Relaxed structures: PaC2

Films of PaC2 with (001) faces were cut to different thicknesses. Each has the bulk's composition, and bare surfaces. The in-plane lattice was held at the bulk's, and all atoms relaxed.

PaC2 (I4/mmm), relaxed in r2SCAN:
{"group": "I4/mmm", "cell": {"a": 3.623, "c": 6.095}, "sites": [["C", "4e", 0, 0, 0.3884], ["Pa", "2a", 0, 0, 0]]}

PaC2 (I4/mmm), relaxed in PBEsol:
{"group": "I4/mmm", "cell": {"a": 3.573, "c": 6.079}, "sites": [["C", "4e", 0, 0, 0.3878], ["Pa", "2a", 0, 0, 0]]}

The (001) surface of PaC2 (I4/mmm), 6.1 Å film, relaxed in r2SCAN:
6
Lattice="3.6235 0 0 0 3.6235 0 0 0 17.4035" pbc="T T F"
C 0 0 6.577
Pa 1.812 1.812 7.226
C 0 0 7.937
C 1.812 1.812 9.467
Pa 0 0 10.178
C 1.812 1.812 10.826

The (001) surface of PaC2 (I4/mmm), 6.1 Å film, relaxed in PBEsol:
6
Lattice="3.5731 0 0 0 3.5731 0 0 0 17.4035" pbc="T T F"
C 0 0 6.565
Pa 1.787 1.787 7.231
C 0 0 7.929
C 1.787 1.787 9.474
Pa 0 0 10.173
C 1.787 1.787 10.838

The (001) surface of PaC2 (I4/mmm), 9.1 Å film, relaxed in r2SCAN:
9
Lattice="3.6235 0 0 0 3.6235 0 0 0 20.4426" pbc="T T F"
C 0 0 6.535
Pa 1.812 1.812 7.24
C 0 0 7.889
C 1.812 1.812 9.541
Pa 0 0 10.221
C 1.812 1.812 10.902
C 0 0 12.553
Pa 1.812 1.812 13.202
C 0 0 13.907

The (001) surface of PaC2 (I4/mmm), 9.1 Å film, relaxed in PBEsol:
9
Lattice="3.5731 0 0 0 3.5731 0 0 0 20.4426" pbc="T T F"
C 0 0 6.54
Pa 1.787 1.787 7.25
C 0 0 7.9
C 1.787 1.787 9.539
Pa 0 0 10.221
C 1.787 1.787 10.904
C 0 0 12.542
Pa 1.787 1.787 13.192
C 0 0 13.902

The (001) surface of PaC2 (I4/mmm), 12.2 Å film, relaxed in r2SCAN:
12
Lattice="3.6235 0 0 0 3.6235 0 0 0 23.4817" pbc="T T F"
C 0 0 6.526
Pa 1.812 1.812 7.231
C 0 0 7.882
C 1.812 1.812 9.512
Pa 0 0 10.229
C 1.812 1.812 10.874
C 0 0 12.608
Pa 1.812 1.812 13.252
C 0 0 13.97
C 1.812 1.812 15.6
Pa 0 0 16.25
C 1.812 1.812 16.956

The (001) surface of PaC2 (I4/mmm), 12.2 Å film, relaxed in PBEsol:
12
Lattice="3.5731 0 0 0 3.5731 0 0 0 23.4817" pbc="T T F"
C 0 0 6.532
Pa 1.787 1.787 7.242
C 0 0 7.893
C 1.787 1.787 9.519
Pa 0 0 10.233
C 1.787 1.787 10.884
C 0 0 12.598
Pa 1.787 1.787 13.249
C 0 0 13.963
C 1.787 1.787 15.588
Pa 0 0 16.24
C 1.787 1.787 16.95

The (001) surface of PaC2 (I4/mmm), 15.2 Å film, relaxed in r2SCAN:
15
Lattice="3.6235 0 0 0 3.6235 0 0 0 26.5208" pbc="T T F"
C 0 0 6.523
Pa 1.812 1.812 7.229
C 0 0 7.876
C 1.812 1.812 9.508
Pa 0 0 10.22
C 1.812 1.812 10.871
C 0 0 12.581
Pa 1.812 1.812 13.26
C 0 0 13.94
C 1.812 1.812 15.65
Pa 0 0 16.3
C 1.812 1.812 17.013
C 0 0 18.645
Pa 1.812 1.812 19.292
C 0 0 19.998

The (001) surface of PaC2 (I4/mmm), 15.2 Å film, relaxed in PBEsol:
15
Lattice="3.5731 0 0 0 3.5731 0 0 0 26.5208" pbc="T T F"
C 0 0 6.529
Pa 1.787 1.787 7.246
C 0 0 7.888
C 1.787 1.787 9.52
Pa 0 0 10.226
C 1.787 1.787 10.888
C 0 0 12.58
Pa 1.787 1.787 13.26
C 0 0 13.941
C 1.787 1.787 15.633
Pa 0 0 16.295
C 1.787 1.787 17.001
C 0 0 18.633
Pa 1.787 1.787 19.275
C 0 0 19.992
